Relaxed structures: YMn2Ga2C

In YMn2Ga2C, every Mn atom was replaced by Fe, Ni or Re. Each began in the structure of YMn2Ga2C, and the atoms and the lattice relaxed within its symmetry.

YMn2Ga2C (P4/mmm), spin-polarized, relaxed in vdW-DF-cx (SIESTA):
{"group": "P4/mmm", "cell": {"a": 3.883, "c": 5.508}, "sites": [["C", "1b", 0, 0, 0.5], ["Ga", "2h", 0.5, 0.5, 0.224], ["Mn", "2e", 0, 0.5, 0.5], ["Y", "1a", 0, 0, 0]]}

YFe2Ga2C (P4/mmm), relaxed in HSE06 (our DFT code):
{"group": "P4/mmm", "cell": {"a": 3.813, "c": 5.502}, "sites": [["C", "1b", 0, 0, 0.5], ["Fe", "2e", 0, 0.5, 0.5], ["Ga", "2h", 0.5, 0.5, 0.2323], ["Y", "1a", 0, 0, 0]]}

YFe2Ga2C (P4/mmm), relaxed in HISS (our DFT code):
{"group": "P4/mmm", "cell": {"a": 3.804, "c": 5.461}, "sites": [["C", "1b", 0, 0, 0.5], ["Fe", "2e", 0, 0.5, 0.5], ["Ga", "2h", 0.5, 0.5, 0.234], ["Y", "1a", 0, 0, 0]]}

YFe2Ga2C (P4/mmm), relaxed in vdW-DF-cx (SIESTA):
{"group": "P4/mmm", "cell": {"a": 3.834, "c": 5.487}, "sites": [["C", "1b", 0, 0, 0.5], ["Fe", "2e", 0, 0.5, 0.5], ["Ga", "2h", 0.5, 0.5, 0.2252], ["Y", "1a", 0, 0, 0]]}

YNi2Ga2C (P4/mmm), relaxed in PBEsol (our DFT code):
{"group": "P4/mmm", "cell": {"a": 3.922, "c": 5.239}, "sites": [["C", "1b", 0, 0, 0.5], ["Ga", "2h", 0.5, 0.5, 0.2292], ["Ni", "2e", 0, 0.5, 0.5], ["Y", "1a", 0, 0, 0]]}

YNi2Ga2C (P4/mmm), relaxed in HSE06 (our DFT code):
{"group": "P4/mmm", "cell": {"a": 3.949, "c": 5.264}, "sites": [["C", "1b", 0, 0, 0.5], ["Ga", "2h", 0.5, 0.5, 0.2323], ["Ni", "2e", 0, 0.5, 0.5], ["Y", "1a", 0, 0, 0]]}

YNi2Ga2C (P4/mmm), relaxed in HISS (our DFT code):
{"group": "P4/mmm", "cell": {"a": 3.932, "c": 5.246}, "sites": [["C", "1b", 0, 0, 0.5], ["Ga", "2h", 0.5, 0.5, 0.233], ["Ni", "2e", 0, 0.5, 0.5], ["Y", "1a", 0, 0, 0]]}

YNi2Ga2C (P4/mmm), relaxed in vdW-DF-cx (SIESTA):
{"group": "P4/mmm", "cell": {"a": 3.956, "c": 5.258}, "sites": [["C", "1b", 0, 0, 0.5], ["Ga", "2h", 0.5, 0.5, 0.2289], ["Ni", "2e", 0, 0.5, 0.5], ["Y", "1a", 0, 0, 0]]}

YRe2Ga2C (P4/mmm), relaxed in PBEsol (our DFT code):
{"group": "P4/mmm", "cell": {"a": 4.11, "c": 5.481}, "sites": [["C", "1b", 0, 0, 0.5], ["Ga", "2h", 0.5, 0.5, 0.2158], ["Re", "2e", 0, 0.5, 0.5], ["Y", "1a", 0, 0, 0]]}

YRe2Ga2C (P4/mmm), relaxed in HSE06 (our DFT code):
{"group": "P4/mmm", "cell": {"a": 4.118, "c": 5.52}, "sites": [["C", "1b", 0, 0, 0.5], ["Ga", "2h", 0.5, 0.5, 0.2171], ["Re", "2e", 0, 0.5, 0.5], ["Y", "1a", 0, 0, 0]]}

YRe2Ga2C (P4/mmm), relaxed in HISS (our DFT code):
{"group": "P4/mmm", "cell": {"a": 4.101, "c": 5.506}, "sites": [["C", "1b", 0, 0, 0.5], ["Ga", "2h", 0.5, 0.5, 0.2165], ["Re", "2e", 0, 0.5, 0.5], ["Y", "1a", 0, 0, 0]]}

YRe2Ga2C (P4/mmm), relaxed in vdW-DF-cx (SIESTA):
{"group": "P4/mmm", "cell": {"a": 4.131, "c": 5.522}, "sites": [["C", "1b", 0, 0, 0.5], ["Ga", "2h", 0.5, 0.5, 0.2152], ["Re", "2e", 0, 0.5, 0.5], ["Y", "1a", 0, 0, 0]]}

YRe2Ga2C (P4/mmm), held on the lattice of YMn2Ga2C, relaxed in r2SCAN (our DFT code):
{"group": "P4/mmm", "cell": {"a": 4.024, "c": 5.542}, "sites": [["C", "1b", 0, 0, 0.5], ["Ga", "2h", 0.5, 0.5, 0.2122], ["Re", "2e", 0, 0.5, 0.5], ["Y", "1a", 0, 0, 0]]}

YRe2Ga2C (P4/mmm), held on the lattice of YMn2Ga2C, relaxed in PBEsol (our DFT code):
{"group": "P4/mmm", "cell": {"a": 3.857, "c": 5.471}, "sites": [["C", "1b", 0, 0, 0.5], ["Ga", "2h", 0.5, 0.5, 0.206], ["Re", "2e", 0, 0.5, 0.5], ["Y", "1a", 0, 0, 0]]}

YRe2Ga2C (P4/mmm), held on the lattice of YMn2Ga2C, relaxed in HSE06 (our DFT code):
{"group": "P4/mmm", "cell": {"a": 4.064, "c": 5.597}, "sites": [["C", "1b", 0, 0, 0.5], ["Ga", "2h", 0.5, 0.5, 0.2147], ["Re", "2e", 0, 0.5, 0.5], ["Y", "1a", 0, 0, 0]]}

YRe2Ga2C (P4/mmm), held on the lattice of YMn2Ga2C, relaxed in HISS (our DFT code):
{"group": "P4/mmm", "cell": {"a": 4.079, "c": 5.636}, "sites": [["C", "1b", 0, 0, 0.5], ["Ga", "2h", 0.5, 0.5, 0.2153], ["Re", "2e", 0, 0.5, 0.5], ["Y", "1a", 0, 0, 0]]}

YRe2Ga2C (P4/mmm), held on the lattice of YMn2Ga2C, relaxed in vdW-DF-cx (SIESTA):
{"group": "P4/mmm", "cell": {"a": 3.883, "c": 5.508}, "sites": [["C", "1b", 0, 0, 0.5], ["Ga", "2h", 0.5, 0.5, 0.206], ["Re", "2e", 0, 0.5, 0.5], ["Y", "1a", 0, 0, 0]]}
